Computed properties of Li4I3Cl (Pm-3m)

Li4I3Cl was derived from LiCl (Fm-3m) by replacing 75% of the Cl by I in an ordered pattern.

How was it computed?
Structure relaxed by PBE in the program VASP. Also run on that structure: rSCAN (GPAW). Relaxed separately: the machine-learned potential PET-OMAD-S and PBEsol (ABINIT).

Computing times, on virtual CPUs of a shared server
Method | k-points | One run
PBE (VASP) | 5×5×5 | not given
PBEsol (ABINIT) | 5×5×5 | 2.1 min on 1 CPU
rSCAN (GPAW) | 5×5×5 | not given
PET-OMAD-S | n/a | under 1 s on 1 CPU
One run is the wall time to compute the 8-atom cell from scratch, at fixed geometry with those k-points, plus any analysis of its bands, orbitals and charges, which differs between methods.

A machine-learned potential finds that this structure, once disturbed, distorts and gains at least 28 meV per atom. Spin-orbit coupling is left out of the properties listed below, though the crystal holds I. The formation energy's elemental references include the I2 molecule.

Where are the atoms?
The crystal is cubic (Pm-3m). Its primitive cell in POSCAR format:
Li4I3Cl
1.0
5.855 0 0
0 -5.855 0
0 0 -5.855
Li I Cl
4 3 1
Direct
0 0 0
0 0.5 0.5
0.5 0 0.5
0.5 0.5 0
0.5 0.5 0.5
0.5 0 0
0 0.5 0
0 0 0.5

What does the calculation predict?
Property | PBE | PET-OMAD-S | rSCAN | PBEsol
Band gap (eV) | 4.31 | n/a | 4.88 | 4.10
Formation energy (eV/atom) | −1.385 | −1.421 | n/a | −1.463
Volume per atom (Å³) | 25.09 | 23.70 | n/a | 23.80
Bulk modulus (GPa) | 21 | 25 | n/a | 25
Harmonic-mean electron mass (m_e) | n/a | n/a | 0.392 | 0.373
Mean electronic permittivity | 3.80 | n/a | n/a | n/a
Shear modulus (GPa) | 13 | 16 | n/a | 16

In PBE the gap is nearly direct in this ordered cell; the valence edge is mainly I p; the conduction edge is mainly I d, Cl s and Li p.

What is known of its stability?
At 0 K, PBE finds it unstable, with imaginary vibration at the zone centre (down to 194i cm⁻¹).